Relaxed structures: Fe2IrCo2NiGa2

In Fe2IrCo2NiGa2, one Ni atom in 4 was replaced by Cu, Ge or Pd. All runs used one cell of 32 atoms, in which the atoms and the lattice relaxed.

Cu substituting for Ni in Fe2IrCo2NiGa2 (P-4m2), 1 in 4, spin-polarized, relaxed in PBEsol:
{"group": "I-4m2", "cell": {"a": 7.999, "c": 11.932}, "sites": [["Co", "2c", 0, 0.5, 0.25], ["Co", "2d", 0, 0.5, 0.75], ["Co", "4e", 0, 0, 0.2487], ["Co", "8g", 0.2492, 0.2492, 0.5], ["Cu", "2a", 0, 0, 0], ["Fe", "8i", 0, 0.2494, 0.379], ["Fe", "8i", 0, 0.2524, 0.8792], ["Ga", "8i", 0, 0.2499, 0.619], ["Ga", "8i", 0, 0.2521, 0.1193], ["Ir", "8h", 0.2499, 0.2501, 0.75], ["Ni", "2b", 0, 0, 0.5], ["Ni", "4f", 0, 0.5, 0.0005]]}

Ge substituting for Ni in Fe2IrCo2NiGa2 (P-4m2), 1 in 4, spin-polarized, relaxed in PBEsol:
{"group": "I-4m2", "cell": {"a": 8.147, "c": 11.643}, "sites": [["Co", "2c", 0, 0.5, 0.25], ["Co", "2d", 0, 0.5, 0.75], ["Co", "4e", 0, 0, 0.2457], ["Co", "8g", 0.2491, 0.2491, 0], ["Fe", "8i", 0, 0.2471, 0.3805], ["Fe", "8i", 0, 0.2515, 0.8792], ["Ga", "8i", 0, 0.2487, 0.6195], ["Ga", "8i", 0, 0.2676, 0.123], ["Ge", "2a", 0, 0, 0], ["Ir", "8h", 0.2498, 0.2502, 0.75], ["Ni", "2b", 0, 0, 0.5], ["Ni", "4f", 0, 0.5, 0.5048]]}

Pd substituting for Ni in Fe2IrCo2NiGa2 (P-4m2), 1 in 4, spin-polarized, relaxed in PBEsol:
{"group": "I-4m2", "cell": {"a": 8.198, "c": 11.481}, "sites": [["Co", "2c", 0, 0.5, 0.25], ["Co", "2d", 0, 0.5, 0.75], ["Co", "4e", 0, 0, 0.2499], ["Co", "8g", 0.2498, 0.2498, 0], ["Fe", "8i", 0, 0.2495, 0.6199], ["Fe", "8i", 0, 0.2583, 0.1233], ["Ga", "8i", 0, 0.248, 0.3821], ["Ga", "8i", 0, 0.2576, 0.8791], ["Ir", "8h", 0.2499, 0.2501, 0.25], ["Ni", "2b", 0, 0, 0.5], ["Ni", "4f", 0, 0.5, 0.0008], ["Pd", "2a", 0, 0, 0]]}
